Relaxed structures: Li2O

In Li2O, a fraction x of the O atoms was replaced by S. Every composition used one cell of 12 atoms with 4 of these sites, and the atoms and the lattice relaxed.

Li8SO3 (Pm-3m), relaxed in LDA (SIESTA):
{"group": "Pm-3m", "cell": {"a": 4.838}, "sites": [["Li", "8g", 0.2647, 0.2647, 0.2647], ["O", "3c", 0, 0.5, 0.5], ["S", "1a", 0, 0, 0]]}

Li4SO (P4/mmm), relaxed in LDA (SIESTA):
{"group": "P4/mmm", "cell": {"a": 3.57, "c": 5.225}, "sites": [["Li", "4i", 0, 0.5, 0.2819], ["O", "1d", 0.5, 0.5, 0.5], ["S", "1a", 0, 0, 0]]}

Li8S3O (Pm-3m), relaxed in LDA (SIESTA):
{"group": "Pm-3m", "cell": {"a": 5.37}, "sites": [["Li", "8g", 0.267, 0.267, 0.267], ["O", "1b", 0.5, 0.5, 0.5], ["S", "3d", 0, 0, 0.5]]}
